Relaxed structures: PbSe

Biaxial strain was applied to PbSe in the (111) plane. Positive strain is tensile. The atoms and the rest of the lattice relaxed, so that the only stress is the imposed one.

PbSe (Fm-3m), relaxed in SCAN (VASP):
{"group": "Fm-3m", "cell": {"a": 6.149}, "sites": [["Pb", "4a", 0, 0, 0], ["Se", "4b", 0, 0, 0.5]]}

PbSe (Fm-3m), -0.5% biaxial strain in the (111) plane, relaxed in PBEsol (GPAW):
{"group": "R-3m", "cell": {"a": 4.288, "c": 10.614}, "sites": [["Pb", "3a", 0, 0, 0], ["Se", "3b", 0, 0, 0.5]]}

PbSe (Fm-3m), -0.5% biaxial strain in the (111) plane, relaxed in PBE (ABINIT):
{"group": "R-3m", "cell": {"a": 4.372, "c": 10.819}, "sites": [["Pb", "3a", 0, 0, 0], ["Se", "3b", 0, 0, 0.5]]}

PbSe (Fm-3m), -0.5% biaxial strain in the (111) plane, relaxed in SCAN (VASP):
{"group": "R-3m", "cell": {"a": 4.326, "c": 10.706}, "sites": [["Pb", "3a", 0, 0, 0], ["Se", "3b", 0, 0, 0.5]]}

PbSe (Fm-3m), -1% biaxial strain in the (111) plane, relaxed in PBEsol (GPAW):
{"group": "R-3m", "cell": {"a": 4.266, "c": 10.675}, "sites": [["Pb", "3a", 0, 0, 0], ["Se", "3b", 0, 0, 0.5]]}

PbSe (Fm-3m), -1% biaxial strain in the (111) plane, relaxed in SCAN (VASP):
{"group": "R-3m", "cell": {"a": 4.304, "c": 10.762}, "sites": [["Pb", "3a", 0, 0, 0], ["Se", "3b", 0, 0, 0.5]]}

PbSe (Fm-3m), -1.5% biaxial strain in the (111) plane, relaxed in PBEsol (GPAW):
{"group": "R-3m", "cell": {"a": 4.245, "c": 10.732}, "sites": [["Pb", "3a", 0, 0, 0], ["Se", "3b", 0, 0, 0.5]]}

PbSe (Fm-3m), -1.5% biaxial strain in the (111) plane, relaxed in PBE (ABINIT):
{"group": "R-3m", "cell": {"a": 4.328, "c": 10.927}, "sites": [["Pb", "3a", 0, 0, 0], ["Se", "3b", 0, 0, 0.5]]}

PbSe (Fm-3m), -1.5% biaxial strain in the (111) plane, relaxed in SCAN (VASP):
{"group": "R-3m", "cell": {"a": 4.283, "c": 10.818}, "sites": [["Pb", "3a", 0, 0, 0], ["Se", "3b", 0, 0, 0.5]]}

PbSe (Fm-3m), -1.5% biaxial strain in the (111) plane, other dimensions held, relaxed in PBEsol (GPAW):
{"group": "R-3m", "cell": {"a": 4.245, "c": 10.555}, "sites": [["Pb", "3a", 0, 0, 0], ["Se", "3b", 0, 0, 0.5]]}

PbSe (Fm-3m), -1.5% biaxial strain in the (111) plane, other dimensions held, relaxed in PBE (ABINIT):
{"group": "R-3m", "cell": {"a": 4.328, "c": 10.762}, "sites": [["Pb", "3a", 0, 0, 0], ["Se", "3b", 0, 0, 0.5]]}

PbSe (Fm-3m), -1.5% biaxial strain in the (111) plane, other dimensions held, relaxed in SCAN (VASP):
{"group": "R-3m", "cell": {"a": 4.283, "c": 10.65}, "sites": [["Pb", "3a", 0, 0, 0], ["Se", "3b", 0, 0, 0.5]]}
